Relaxed structures: SrMg4La

In SrMg4La, one Mg atom in 16 was replaced by Mn or Zn. All runs used one cell of 24 atoms, in which the atoms and the lattice relaxed.

SrMg4La (F-43m), relaxed in HSE06:
{"group": "F-43m", "cell": {"a": 8.96}, "sites": [["La", "4c", 0.25, 0.25, 0.25], ["Mg", "16e", 0.1235, 0.1235, 0.6235], ["Sr", "4a", 0, 0, 0]]}

SrMg4La (F-43m), relaxed in HSEsol:
{"group": "F-43m", "cell": {"a": 8.887}, "sites": [["La", "4c", 0.25, 0.25, 0.25], ["Mg", "16e", 0.1235, 0.1235, 0.6235], ["Sr", "4a", 0, 0, 0]]}

Mn substituting for Mg in SrMg4La (F-43m), 1 in 16, spin-polarized, relaxed in r2SCAN:
{"group": "R3m", "cell": {"a": 12.603, "c": 15.398}, "sites": [["La", "3a", 0, 0, 0.2509], ["La", "9b", 0.0044, 0.5022, 0.2504], ["Mg", "9b", 0.0002, 0.5001, 0.6237], ["Mg", "9b", 0.0831, 0.1662, 0.7889], ["Mg", "9b", 0.1635, 0.0818, 0.462], ["Mg", "18c", 0.0843, 0.4159, 0.7921], ["Mn", "3a", 0, 0, 0.6229], ["Sr", "3a", 0, 0, 0.9987], ["Sr", "9b", 0.1673, 0.3347, 0.3334]]}

Mn substituting for Mg in SrMg4La (F-43m), 1 in 16, spin-polarized, relaxed in PBEsol:
{"group": "R3m", "cell": {"a": 12.437, "c": 15.189}, "sites": [["La", "3a", 0, 0, 0.252], ["La", "9b", 0.0072, 0.5036, 0.2503], ["Mg", "9b", 0.0002, 0.5001, 0.6238], ["Mg", "9b", 0.0827, 0.1654, 0.7873], ["Mg", "9b", 0.1633, 0.0816, 0.4635], ["Mg", "18c", 0.0843, 0.416, 0.792], ["Mn", "3a", 0, 0, 0.623], ["Sr", "3a", 0, 0, 0.9977], ["Sr", "9b", 0.1679, 0.3357, 0.3335]]}

Mn substituting for Mg in SrMg4La (F-43m), 1 in 16, spin-polarized, relaxed in HSE06:
{"group": "R3m", "cell": {"a": 12.649, "c": 15.461}, "sites": [["La", "3a", 0, 0, 0.2504], ["La", "9b", 0.0029, 0.5015, 0.2503], ["Mg", "9b", 0.0001, 0.5, 0.6235], ["Mg", "9b", 0.0837, 0.1673, 0.79], ["Mg", "9b", 0.1637, 0.0818, 0.461], ["Mg", "18c", 0.0844, 0.4157, 0.7922], ["Mn", "3a", 0, 0, 0.6231], ["Sr", "3a", 0, 0, 0.9991], ["Sr", "9b", 0.1671, 0.3342, 0.3334]]}

Mn substituting for Mg in SrMg4La (F-43m), 1 in 16, spin-polarized, relaxed in HSEsol:
{"group": "R3m", "cell": {"a": 12.541, "c": 15.326}, "sites": [["La", "3a", 0, 0, 0.2508], ["La", "9b", 0.0033, 0.5016, 0.2502], ["Mg", "9b", 0.0001, 0.5, 0.6235], ["Mg", "9b", 0.0836, 0.1672, 0.7898], ["Mg", "9b", 0.1637, 0.0818, 0.4612], ["Mg", "18c", 0.0845, 0.4157, 0.7921], ["Mn", "3a", 0, 0, 0.6231], ["Sr", "3a", 0, 0, 0.999], ["Sr", "9b", 0.1672, 0.3345, 0.3334]]}

Zn substituting for Mg in SrMg4La (F-43m), 1 in 16, relaxed in r2SCAN:
{"group": "R3m", "cell": {"a": 12.56, "c": 15.358}, "sites": [["La", "3a", 0, 0, 0.2521], ["La", "9b", 0.0053, 0.5026, 0.2503], ["Mg", "9b", 0.0002, 0.5001, 0.6238], ["Mg", "9b", 0.0827, 0.1654, 0.7882], ["Mg", "9b", 0.1626, 0.0813, 0.4626], ["Mg", "18c", 0.0838, 0.4153, 0.7921], ["Sr", "3a", 0, 0, 0.9985], ["Sr", "9b", 0.1682, 0.3364, 0.3335], ["Zn", "3a", 0, 0, 0.6213]]}

Zn substituting for Mg in SrMg4La (F-43m), 1 in 16, relaxed in PBEsol:
{"group": "R3m", "cell": {"a": 12.423, "c": 15.181}, "sites": [["La", "3a", 0, 0, 0.2523], ["La", "9b", 0.0056, 0.5028, 0.2503], ["Mg", "9b", 0.0002, 0.5001, 0.6239], ["Mg", "9b", 0.0827, 0.1654, 0.7876], ["Mg", "9b", 0.1629, 0.0814, 0.463], ["Mg", "18c", 0.0838, 0.4155, 0.7921], ["Sr", "3a", 0, 0, 0.9982], ["Sr", "9b", 0.1681, 0.3362, 0.3335], ["Zn", "3a", 0, 0, 0.6221]]}

Zn substituting for Mg in SrMg4La (F-43m), 1 in 16, relaxed in HSE06:
{"group": "R3m", "cell": {"a": 12.601, "c": 15.411}, "sites": [["La", "3a", 0, 0, 0.2521], ["La", "9b", 0.0049, 0.5025, 0.2502], ["Mg", "9b", 0.0002, 0.5001, 0.6235], ["Mg", "9b", 0.083, 0.166, 0.7887], ["Mg", "9b", 0.1626, 0.0813, 0.4623], ["Mg", "18c", 0.0841, 0.4152, 0.7922], ["Sr", "3a", 0, 0, 0.9987], ["Sr", "9b", 0.1681, 0.3361, 0.3336], ["Zn", "3a", 0, 0, 0.6211]]}

Zn substituting for Mg in SrMg4La (F-43m), 1 in 16, relaxed in HSEsol:
{"group": "R3m", "cell": {"a": 12.487, "c": 15.284}, "sites": [["La", "3a", 0, 0, 0.2521], ["La", "9b", 0.0053, 0.5027, 0.2504], ["Mg", "9b", 0.0003, 0.5001, 0.6236], ["Mg", "9b", 0.0829, 0.1658, 0.7883], ["Mg", "9b", 0.1624, 0.0812, 0.4626], ["Mg", "18c", 0.084, 0.4152, 0.7922], ["Sr", "3a", 0, 0, 0.9986], ["Sr", "9b", 0.1683, 0.3365, 0.3334], ["Zn", "3a", 0, 0, 0.6211]]}
